Crystal record: Ta5VPd2 (P-4m2)

Ta5VPd2 was derived from Ta5VPt2 (P-4m2) by replacing Pt by Pd.

VASP relaxed the cell in r2SCAN, with PBE PAW potentials (V_sv, Pd, Ta_pv), a 500 eV cutoff, Gaussian smearing of 0.1 eV. A copy was also relaxed with PBEsol (VASP) and the machine-learned potential MACE-MPA-0.

Computing times, on virtual CPUs of a shared Intel Xeon server
Method | k-points | One run
r2SCAN (VASP) | 8×8×8 | not given
PBEsol (VASP) | 8×8×8 | not given
MACE-MPA-0 | n/a | under 1 s on 1 CPU
PBEsol+DMFT (w2dynamics) | 8×8×8 | 17 min on 8 CPUs
One run is the wall time to compute the 8-atom cell from scratch, at fixed geometry with those k-points, plus any analysis of its bands, orbitals and charges, which differs between methods. DMFT's k-points and times are for primitive cells, which can have fewer atoms, and one run covers its bands and all the iterations of its loop.

r2SCAN tends to overstate a metal's moments. The density of states is a broadened average over interpolated bands, and can be 20% or more from the value at the Fermi level itself. The spins were started parallel, and another order may lie lower.

The crystal is tetragonal, P-4m2 (No. 115), with a = 5.143 Å, c = 5.079 Å. Its sites are V 1d (0, 0, 1/2); Ta 1a (0, 0, 0), 4k (1/2, 0.250, 0.253); Pd 2g (0, 1/2, 0.251).

Formation energy (eV/atom): r2SCAN gives −0.152, PBEsol gives −0.150, MACE-MPA-0 gives −0.150
Spin moment per atom (μB): r2SCAN gives 0.10, PBEsol gives 0.03
Volume per atom (Å³): r2SCAN gives 16.80, PBEsol gives 16.39, MACE-MPA-0 gives 16.65
Bulk modulus (GPa): MACE-MPA-0 gives 207
Density of states at E_F (states/eV per atom): r2SCAN gives 0.84, PBEsol gives 1.16

It has no band gap in r2SCAN, and the states at the Fermi level are mainly Ta d and V d. Dynamical mean-field theory (PBEsol+DMFT in w2dynamics; U = 5.1 eV and J = 0.7 eV on Pd d; U = 4.9 eV and J = 0.64 eV on V d) describes the paramagnet at 600 K. Such results depend on U and J. The paramagnet is a Fermi liquid. It has a mass enhancement of 1.2 and no large unscreened d moment.

At 0 K, MACE-MPA-0 finds no imaginary vibration in a supercell of 64 atoms.